Crystal record: Ir2CoZn (P4mm)

The starting structure is a calculated one from the Alexandria database (agm003176215).

Method
PBEsol: plane-wave DFT (our DFT code), gave the structure
SevenNet-l3i5: machine-learned potential, relaxed for itself
r2SCAN: meta-GGA DFT (VASP), at the PBEsol geometry

Computing times, on virtual CPUs of a shared AMD EPYC server
Method | k-points | One run
PBEsol (our DFT code) | 13×13×5 | 44 s on 1 CPU
r2SCAN (VASP) | 13×13×5 | not given
SevenNet-l3i5 | n/a | under 1 s on 1 CPU
PBEsol+DMFT (w2dynamics) | 14×14×6 | not given
One run is the wall time to compute the 4-atom cell from scratch, at fixed geometry with those k-points, plus any analysis of its bands, orbitals and charges, which differs between methods. DMFT's k-points and times are for primitive cells, which can have fewer atoms, and one run covers its bands and all the iterations of its loop.

The Fermi velocity is from interpolated bands, which at times puts it 10 to 20% too low. The density of states is a broadened average over interpolated bands, and can be 20% or more from the value at the Fermi level itself. Bulk Ir2CoZn was computed with parallel spins. At its relaxed geometry under PBEsol, one antiparallel start ends about 15 meV per magnetic atom higher, and no other order was tried.

Structure
The crystal is tetragonal (P4mm). Its primitive cell in extended XYZ format, in Å:
4
Lattice="2.6925 0 0 0 2.6925 0 0 0 7.1208" pbc="T T T"
Co 0 0 7.109
Zn 1.346 1.346 5.427
Ir 0 0 3.543
Ir 1.346 1.346 1.661

Properties
Property | PBEsol | SevenNet-l3i5 | r2SCAN
Spin moment per atom (μB) | 0.25 | n/a | 0.40
Volume per atom (Å³) | 12.91 | 13.55 | n/a
Bulk modulus (GPa) | 242 | 211 | n/a
Density of states at E_F (states/eV per atom) | 0.90 | n/a | 0.77
Shear modulus (GPa) | 126 | 85 | n/a
Debye temperature from elasticity (K) | 392 | 327 | n/a
Highest phonon at Γ (cm⁻¹) | 253 | 230 | n/a
Mean Fermi velocity (10⁵ m/s) | 3.3 | n/a | 3.6

It has no band gap in PBEsol, and the states at the Fermi level are mainly Ir d and Co d. The hybrid HSE06 in our DFT code has no result, as its electronic state failed the program's own checks. The hybrid HSEsol in our DFT code has no result, as its electronic state failed the program's own checks. Dynamical mean-field theory (PBEsol+DMFT in w2dynamics; U = 7.3 eV and J = 0.88 eV on Co d) describes the paramagnet at 600 K. Such results depend on U and J. The paramagnet is a Fermi liquid. It has a mass enhancement of 1.4 and no large unscreened d moment.

Stability
At 0 K, PBEsol finds no imaginary vibration at the zone centre.